Mg3HgSSe3 (Amm2)

This crystal was derived from Cd3HgSSe3 (Amm2; itself made from CdSe by substitution) by replacing Cd by Mg.

HSE06: hybrid DFT (our DFT code), gave the structure
G0W0@r2SCAN: many-body GW (VASP), at the HSE06 geometry
r2SCAN: meta-GGA DFT (our DFT code), relaxed for itself
LDA+SOC: plane-wave DFT (VASP), at the HSE06 geometry

Computing times, on virtual CPUs of a shared AMD EPYC server
Method | k-points | One run
HSE06 (our DFT code) | 6×4×4 | 2 min on 2 CPUs
r2SCAN (our DFT code) | 6×4×4 | 63 s on 1 CPU
LDA+SOC (VASP) | 6×4×4 | not given
LAK (VASP) | 6×4×4 | not given
DD-PBE0 (VASP) | 3×2×2 | not given
G0W0@r2SCAN (VASP) | 3×2×2 | not given
evGW0@PBEsol (VASP) | 3×2×2 | not given
One run is the wall time to compute the 8-atom cell from scratch, at fixed geometry with those k-points, plus any analysis of its bands, orbitals and charges, which differs between methods. One run of DD-PBE0 (VASP) leaves out the run for its permittivity.

The G0W0@r2SCAN gap is rough, as its basis and k-mesh aren't fully converged. The formation energy's elemental references include the S8 molecule.

The crystal is orthorhombic (Amm2). Its primitive cell in POSCAR format:
Mg3HgSSe3
1.0
4.216 0 0
0 4.1945 5.9185
0 -4.1945 5.9185
S Se Mg Hg
1 3 3 1
Direct
0 0.8687 0.8687
0 0.3738 0.3738
0.5 0.3851 0.8718
0.5 0.8718 0.3851
0 0.5093 0.9973
0 0.9973 0.5093
0.5 0.4978 0.4978
0.5 0.9961 0.9961

Hg has 2 S at 2.59 and 2 Se at 2.66 Å.

At 0 K, HSE06 finds no imaginary vibration at the zone centre.

Band gap (eV): HSE06 gives 2.18, G0W0@r2SCAN gives 2.59, r2SCAN gives 1.68, LDA+SOC gives 1.03
Formation energy (eV/atom): HSE06 gives −1.145, r2SCAN gives −1.179
Volume per atom (Å³): HSE06 gives 26.17, r2SCAN gives 26.13
Harmonic-mean electron mass (m_e): r2SCAN gives 0.176
Harmonic-mean hole mass (m_e): r2SCAN gives 0.44

In HSE06 the gap is direct. The self-consistent evGW0@PBEsol in the program VASP gives a band gap of 2.39 eV.